Relaxed structures: Sr4Sn3O10

Biaxial strain was applied to Sr4Sn3O10 in the (100) plane. Positive strain is tensile. Indices refer to the conventional cell of the ordered crystal (I4/mmm). The atoms and the rest of the lattice relaxed, so that the only stress is the imposed one.

Sr4Sn3O10 (I4/mmm), unstable to distortion according to a learned potential, relaxed in PBEsol (VASP):
{"group": "I4/mmm", "cell": {"a": 4.068, "c": 28.719}, "sites": [["O", "4c", 0, 0.5, 0], ["O", "4e", 0, 0, 0.0708], ["O", "4e", 0, 0, 0.2133], ["O", "8g", 0, 0.5, 0.1403], ["Sn", "2a", 0, 0, 0], ["Sn", "4e", 0, 0, 0.1421], ["Sr", "4e", 0, 0, 0.2964], ["Sr", "4e", 0, 0, 0.4303]]}

Sr4Sn3O10 (I4/mmm), +0.8% biaxial strain in the (100) plane, relaxed in r2SCAN (VASP):
{"group": "Immm", "cell": {"a": 4.052, "b": 4.102, "c": 29.071}, "sites": [["O", "2b", 0, 0.5, 0.5], ["O", "2d", 0, 0.5, 0], ["O", "4i", 0, 0, 0.0705], ["O", "4i", 0, 0, 0.2123], ["O", "4j", 0, 0.5, 0.1399], ["O", "4j", 0, 0.5, 0.3601], ["Sn", "2a", 0, 0, 0], ["Sn", "4i", 0, 0, 0.1414], ["Sr", "4i", 0, 0, 0.2962], ["Sr", "4i", 0, 0, 0.4304]]}

Sr4Sn3O10 (I4/mmm), +0.8% biaxial strain in the (100) plane, relaxed in PBEsol (VASP):
{"group": "Immm", "cell": {"a": 4.051, "b": 4.1, "c": 28.949}, "sites": [["O", "2b", 0, 0.5, 0.5], ["O", "2d", 0, 0.5, 0], ["O", "4i", 0, 0, 0.0707], ["O", "4i", 0, 0, 0.213], ["O", "4j", 0, 0.5, 0.1403], ["O", "4j", 0, 0.5, 0.3597], ["Sn", "2a", 0, 0, 0], ["Sn", "4i", 0, 0, 0.1419], ["Sr", "4i", 0, 0, 0.2962], ["Sr", "4i", 0, 0, 0.4304]]}

Sr4Sn3O10 (I4/mmm), +1.6% biaxial strain in the (100) plane, relaxed in r2SCAN (VASP):
{"group": "Immm", "cell": {"a": 4.036, "b": 4.134, "c": 29.302}, "sites": [["O", "2b", 0, 0.5, 0.5], ["O", "2d", 0, 0.5, 0], ["O", "4i", 0, 0, 0.0704], ["O", "4i", 0, 0, 0.2119], ["O", "4j", 0, 0.5, 0.1399], ["O", "4j", 0, 0.5, 0.3601], ["Sn", "2a", 0, 0, 0], ["Sn", "4i", 0, 0, 0.1412], ["Sr", "4i", 0, 0, 0.2961], ["Sr", "4i", 0, 0, 0.4305]]}

Sr4Sn3O10 (I4/mmm), +1.6% biaxial strain in the (100) plane, relaxed in PBEsol (VASP):
{"group": "Immm", "cell": {"a": 4.035, "b": 4.133, "c": 29.178}, "sites": [["O", "2b", 0, 0.5, 0.5], ["O", "2d", 0, 0.5, 0], ["O", "4i", 0, 0, 0.0706], ["O", "4i", 0, 0, 0.2126], ["O", "4j", 0, 0.5, 0.1403], ["O", "4j", 0, 0.5, 0.3598], ["Sn", "2a", 0, 0, 0], ["Sn", "4i", 0, 0, 0.1418], ["Sr", "4i", 0, 0, 0.2962], ["Sr", "4i", 0, 0, 0.4304]]}

Sr4Sn3O10 (I4/mmm), +2.4% biaxial strain in the (100) plane, relaxed in r2SCAN (VASP):
{"group": "Immm", "cell": {"a": 4.021, "b": 4.167, "c": 29.533}, "sites": [["O", "2b", 0, 0.5, 0.5], ["O", "2d", 0, 0.5, 0], ["O", "4i", 0, 0, 0.0703], ["O", "4i", 0, 0, 0.2115], ["O", "4j", 0, 0.5, 0.1398], ["O", "4j", 0, 0.5, 0.3602], ["Sn", "2a", 0, 0, 0], ["Sn", "4i", 0, 0, 0.141], ["Sr", "4i", 0, 0, 0.2962], ["Sr", "4i", 0, 0, 0.4306]]}

Sr4Sn3O10 (I4/mmm), +2.4% biaxial strain in the (100) plane, relaxed in PBEsol (VASP):
{"group": "Immm", "cell": {"a": 4.02, "b": 4.166, "c": 29.408}, "sites": [["O", "2b", 0, 0.5, 0.5], ["O", "2d", 0, 0.5, 0], ["O", "4i", 0, 0, 0.0705], ["O", "4i", 0, 0, 0.2122], ["O", "4j", 0, 0.5, 0.1403], ["O", "4j", 0, 0.5, 0.3598], ["Sn", "2a", 0, 0, 0], ["Sn", "4i", 0, 0, 0.1416], ["Sr", "4i", 0, 0, 0.2961], ["Sr", "4i", 0, 0, 0.4304]]}

Sr4Sn3O10 (I4/mmm), +2.4% biaxial strain in the (100) plane, other dimensions held, relaxed in r2SCAN (VASP):
{"group": "Immm", "cell": {"a": 4.069, "b": 4.167, "c": 29.533}, "sites": [["O", "2b", 0, 0.5, 0.5], ["O", "2d", 0, 0.5, 0], ["O", "4i", 0, 0, 0.0702], ["O", "4i", 0, 0, 0.2114], ["O", "4j", 0, 0.5, 0.1398], ["O", "4j", 0, 0.5, 0.3602], ["Sn", "2a", 0, 0, 0], ["Sn", "4i", 0, 0, 0.141], ["Sr", "4i", 0, 0, 0.2964], ["Sr", "4i", 0, 0, 0.4306]]}

Sr4Sn3O10 (I4/mmm), +2.4% biaxial strain in the (100) plane, other dimensions held, relaxed in PBEsol (VASP):
{"group": "Immm", "cell": {"a": 4.068, "b": 4.166, "c": 29.408}, "sites": [["O", "2b", 0, 0.5, 0.5], ["O", "2d", 0, 0.5, 0], ["O", "4i", 0, 0, 0.0705], ["O", "4i", 0, 0, 0.2121], ["O", "4j", 0, 0.5, 0.1403], ["O", "4j", 0, 0.5, 0.3598], ["Sn", "2a", 0, 0, 0], ["Sn", "4i", 0, 0, 0.1416], ["Sr", "4i", 0, 0, 0.2963], ["Sr", "4i", 0, 0, 0.4305]]}
